Relaxed structures: MgRh2O4

Biaxial strain was applied to MgRh2O4 in the (111) plane. Positive strain is tensile. The atoms and the rest of the lattice relaxed, so that the only stress is the imposed one.

MgRh2O4 (Fd-3m), -1% biaxial strain in the (111) plane, relaxed in PBEsol (VASP):
{"group": "R-3m", "cell": {"a": 5.967, "c": 14.927}, "sites": [["Mg", "6c", 0, 0, 0.1258], ["O", "6c", 0, 0, 0.2602], ["O", "18h", 0.0288, 0.5144, 0.2535], ["Rh", "3b", 0, 0, 0.5], ["Rh", "9e", 0, 0.5, 0]]}

MgRh2O4 (Fd-3m), +1% biaxial strain in the (111) plane, relaxed in PBEsol (VASP):
{"group": "R-3m", "cell": {"a": 6.088, "c": 14.605}, "sites": [["Mg", "6c", 0, 0, 0.1242], ["O", "6c", 0, 0, 0.2615], ["O", "18h", 0.0292, 0.5146, 0.2538], ["Rh", "3b", 0, 0, 0.5], ["Rh", "9e", 0, 0.5, 0]]}

MgRh2O4 (Fd-3m), +2% biaxial strain in the (111) plane, relaxed in PBEsol (VASP):
{"group": "R-3m", "cell": {"a": 6.148, "c": 14.45}, "sites": [["Mg", "6c", 0, 0, 0.1235], ["O", "6c", 0, 0, 0.2621], ["O", "18h", 0.0295, 0.5147, 0.254], ["Rh", "3b", 0, 0, 0.5], ["Rh", "9e", 0, 0.5, 0]]}

MgRh2O4 (Fd-3m), +2% biaxial strain in the (111) plane, other dimensions held, relaxed in PBEsol (VASP):
{"group": "R-3m", "cell": {"a": 6.148, "c": 14.764}, "sites": [["Mg", "6c", 0, 0, 0.1244], ["O", "6c", 0, 0, 0.2623], ["O", "18h", 0.0316, 0.5158, 0.2541], ["Rh", "3b", 0, 0, 0.5], ["Rh", "9e", 0, 0.5, 0]]}
